Relaxed structures: Rb2Cd2SSe2

One point defect at a time was put into Rb2Cd2SSe2: S-on-Se antisite; Cd vacancy. The perfect cell has 28 atoms. Its lattice was held, and the atoms relaxed.

Rb2Cd2SSe2 (C2/m), relaxed in r2SCAN:
{"group": "C2/m", "cell": {"a": 14.379, "b": 4.375, "c": 8.368, "beta": 122.89}, "sites": [["Cd", "4i", 0.1926, 0, 0.078], ["Rb", "4i", 0.06, 0.5, 0.3305], ["S", "2a", 0, 0, 0], ["Se", "4i", 0.1857, 0, 0.74]]}

Rb2Cd2SSe2 (C2/m), relaxed in PBEsol:
{"group": "C2/m", "cell": {"a": 14.257, "b": 4.325, "c": 8.308, "beta": 123.32}, "sites": [["Cd", "4i", 0.1934, 0, 0.0782], ["Rb", "4i", 0.0598, 0.5, 0.3279], ["S", "2a", 0, 0, 0], ["Se", "4i", 0.1833, 0, 0.7378]]}

A neutral S-on-Se antisite in Rb2Cd2SSe2 (C2/m), 28-atom cell, relaxed in r2SCAN:
28
Lattice="0 8.7491 0 4.5451 -4.3745 -7.0265 -9.8342 4.3745 -7.0278" pbc="T T T"
Rb -5.939 2.187 -11.781
Rb -5.911 6.562 -11.747
Rb -2.018 0.009 -9.324
Rb -2.018 4.365 -9.324
Se 1.217 -2.187 -8.855
Se -5.97 4.372 -8.856
Se -5.97 8.751 -8.856
S 1.19 2.187 -8.755
Cd 2.117 0.052 -7.607
Cd -5.057 2.187 -7.564
Cd 2.117 4.323 -7.607
Cd -5.057 6.562 -7.57
S -2.654 2.187 -6.97
S -2.644 6.562 -7.001
Cd -0.225 2.187 -6.5
Cd -7.43 4.37 -6.49
Cd -0.215 6.562 -6.489
Cd -7.43 8.753 -6.49
Se 0.703 0.003 -5.215
Se 0.703 4.372 -5.215
Se -6.517 6.562 -5.204
Se -6.517 10.936 -5.197
Rb -3.279 4.402 -4.654
Rb -3.279 8.722 -4.654
Rb 0.633 2.187 -2.349
Rb 0.706 6.562 -2.348
S -0.007 4.385 -0.044
S -0.007 8.739 -0.044

A neutral S-on-Se antisite in Rb2Cd2SSe2 (C2/m), 28-atom cell, relaxed in PBEsol:
28
Lattice="0 8.6506 0 4.5355 -4.3253 -6.9606 -9.7216 4.3253 -6.9024" pbc="T T T"
Rb -5.837 2.163 -11.637
Rb -5.802 6.488 -11.6
Rb -1.975 0.01 -9.183
Rb -1.975 4.315 -9.183
Se 1.22 -2.163 -8.766
S 1.193 2.163 -8.666
Se -5.907 4.323 -8.739
Se -5.907 8.653 -8.739
Cd 2.12 0.052 -7.527
Cd -4.993 2.163 -7.455
Cd 2.12 4.273 -7.527
Cd -4.993 6.488 -7.459
S -2.603 2.163 -6.87
S -2.593 6.488 -6.904
Cd -0.186 2.163 -6.419
Cd -7.329 4.321 -6.379
Cd -0.176 6.488 -6.408
Cd -7.329 8.655 -6.379
Se 0.745 0.003 -5.142
Se 0.745 4.323 -5.142
Se -6.416 6.488 -5.101
Se -6.415 10.813 -5.093
Rb -3.226 4.352 -4.601
Rb -3.226 8.624 -4.601
Rb 0.626 2.163 -2.306
Rb 0.711 6.488 -2.302
S -0.006 4.335 -0.044
S -0.006 8.641 -0.044

A neutral Cd vacancy in Rb2Cd2SSe2 (C2/m), 28-atom cell, spin-polarized, relaxed in r2SCAN:
27
Lattice="0 8.7491 0 4.5451 -4.3745 -7.0265 -9.8342 4.3745 -7.0278" pbc="T T T"
Rb -5.672 2.233 -11.767
Rb -5.672 6.516 -11.767
Rb -2.189 4.375 -9.356
Rb -2.099 0 -9.331
Se -5.74 8.749 -9.112
Se 1.119 -2.191 -8.806
Se 1.119 2.191 -8.806
Se -5.927 4.375 -8.813
Cd 2.123 0 -7.587
Cd 2.11 4.375 -7.559
Cd -5.216 2.027 -7.521
Cd -5.216 6.722 -7.521
S -2.733 2.192 -6.967
S -2.733 6.557 -6.967
Cd -0.306 2.178 -6.44
Cd -7.388 4.375 -6.448
Cd -0.306 6.571 -6.44
Se 0.659 0 -5.195
Se 0.665 4.375 -5.212
Se -6.537 6.542 -5.193
Se -6.537 10.956 -5.193
Rb -3.43 4.375 -4.647
Rb -3.368 8.749 -4.613
Rb 0.959 2.224 -2.361
Rb 0.959 6.525 -2.361
S 0.022 0 -0.121
S -0.014 4.375 -0.126

A neutral Cd vacancy in Rb2Cd2SSe2 (C2/m), 28-atom cell, spin-polarized, relaxed in PBEsol (doubtful):
27
Lattice="0 8.6506 0 4.5355 -4.3253 -6.9606 -9.7216 4.3253 -6.9024" pbc="T T T"
Rb -5.567 2.213 -11.643
Rb -5.567 6.438 -11.643
Rb -2.07 0 -9.206
Rb -2.157 4.325 -9.214
Se -5.651 8.651 -8.999
Se 1.128 -2.162 -8.712
Se 1.128 2.162 -8.712
Se -5.852 4.325 -8.667
Cd 2.185 0 -7.509
Cd 2.125 4.325 -7.477
Cd -5.153 1.997 -7.394
Cd -5.153 6.654 -7.394
S -2.684 2.168 -6.868
S -2.684 6.482 -6.868
Cd -0.269 2.146 -6.368
Cd -0.269 6.504 -6.368
Cd -7.294 4.325 -6.3
Se 0.703 4.325 -5.153
Se 0.712 0 -5.135
Se -6.473 6.508 -5.102
Se -6.473 10.793 -5.102
Rb -3.458 4.325 -4.61
Rb -3.3 8.651 -4.547
Rb 0.965 2.211 -2.303
Rb 0.965 6.439 -2.303
S 0.036 0 -0.139
S 0.027 4.325 -0.115
